Relaxed structures: BaTiN2

In BaTiN2, every Ti atom was replaced by Zr or Hf. Each began in the structure of BaTiN2, and the atoms and the lattice relaxed within its symmetry.

BaTiN2 (I-42d), relaxed in HSE06 (our DFT code):
{"group": "I-42d", "cell": {"a": 5.756, "c": 8.156}, "sites": [["Ba", "4a", 0, 0, 0], ["N", "8d", 0.1294, 0.75, 0.625], ["Ti", "4b", 0, 0, 0.5]]}

BaTiN2 (I-42d), relaxed in PBEsol (our DFT code):
{"group": "I-42d", "cell": {"a": 5.74, "c": 8.053}, "sites": [["Ba", "4a", 0, 0, 0], ["N", "8d", 0.1341, 0.75, 0.625], ["Ti", "4b", 0, 0, 0.5]]}

BaTiN2 (I-42d), relaxed in LDA (VASP):
{"group": "I-42d", "cell": {"a": 5.705, "c": 7.947}, "sites": [["Ba", "4a", 0, 0, 0], ["N", "8d", 0.1351, 0.75, 0.625], ["Ti", "4b", 0, 0, 0.5]]}

BaTiN2 (I-42d), relaxed in SOGGA (VASP):
{"group": "I-42d", "cell": {"a": 5.735, "c": 7.992}, "sites": [["Ba", "4a", 0, 0, 0], ["N", "8d", 0.1351, 0.75, 0.625], ["Ti", "4b", 0, 0, 0.5]]}

BaTiN2 (I-42d), relaxed in r2SCAN+D3(BJ) (our DFT code):
{"group": "I-42d", "cell": {"a": 5.772, "c": 8.074}, "sites": [["Ba", "4a", 0, 0, 0], ["N", "8d", 0.1314, 0.75, 0.625], ["Ti", "4b", 0, 0, 0.5]]}

BaZrN2 (I-42d), relaxed in HSE06 (our DFT code):
{"group": "I-42d", "cell": {"a": 5.971, "c": 8.66}, "sites": [["Ba", "4a", 0, 0, 0], ["N", "8d", 0.158, 0.75, 0.625], ["Zr", "4b", 0, 0, 0.5]]}

BaZrN2 (I-42d), relaxed in SOGGA (VASP):
{"group": "I-42d", "cell": {"a": 5.958, "c": 8.406}, "sites": [["Ba", "4a", 0, 0, 0], ["N", "8d", 0.1632, 0.75, 0.625], ["Zr", "4b", 0, 0, 0.5]]}

BaHfN2 (I-42d), relaxed in HSE06 (our DFT code):
{"group": "I-42d", "cell": {"a": 5.939, "c": 8.677}, "sites": [["Ba", "4a", 0, 0, 0], ["Hf", "4b", 0, 0, 0.5], ["N", "8d", 0.1547, 0.75, 0.625]]}

BaHfN2 (I-42d), relaxed in PBEsol (our DFT code):
{"group": "I-42d", "cell": {"a": 5.914, "c": 8.528}, "sites": [["Ba", "4a", 0, 0, 0], ["Hf", "4b", 0, 0, 0.5], ["N", "8d", 0.1576, 0.75, 0.625]]}

BaHfN2 (I-42d), relaxed in LDA (VASP):
{"group": "I-42d", "cell": {"a": 5.88, "c": 8.391}, "sites": [["Ba", "4a", 0, 0, 0], ["Hf", "4b", 0, 0, 0.5], ["N", "8d", 0.1586, 0.75, 0.625]]}

BaHfN2 (I-42d), relaxed in SOGGA (VASP):
{"group": "I-42d", "cell": {"a": 5.916, "c": 8.414}, "sites": [["Ba", "4a", 0, 0, 0], ["Hf", "4b", 0, 0, 0.5], ["N", "8d", 0.1586, 0.75, 0.625]]}

BaHfN2 (I-42d), relaxed in r2SCAN+D3(BJ) (our DFT code):
{"group": "I-42d", "cell": {"a": 5.951, "c": 8.54}, "sites": [["Ba", "4a", 0, 0, 0], ["Hf", "4b", 0, 0, 0.5], ["N", "8d", 0.1547, 0.75, 0.625]]}

BaHfN2 (I-42d), held on the lattice of BaTiN2, relaxed in HSE06 (our DFT code):
{"group": "I-42d", "cell": {"a": 5.756, "c": 8.157}, "sites": [["Ba", "4a", 0, 0, 0], ["Hf", "4b", 0, 0, 0.5], ["N", "8d", 0.1667, 0.75, 0.625]]}

BaHfN2 (I-42d), held on the lattice of BaTiN2, relaxed in PBEsol (our DFT code):
{"group": "I-42d", "cell": {"a": 5.74, "c": 8.052}, "sites": [["Ba", "4a", 0, 0, 0], ["Hf", "4b", 0, 0, 0.5], ["N", "8d", 0.1687, 0.75, 0.625]]}

BaHfN2 (I-42d), held on the lattice of BaTiN2, relaxed in SOGGA (VASP):
{"group": "I-42d", "cell": {"a": 5.735, "c": 7.992}, "sites": [["Ba", "4a", 0, 0, 0], ["Hf", "4b", 0, 0, 0.5], ["N", "8d", 0.1697, 0.75, 0.625]]}
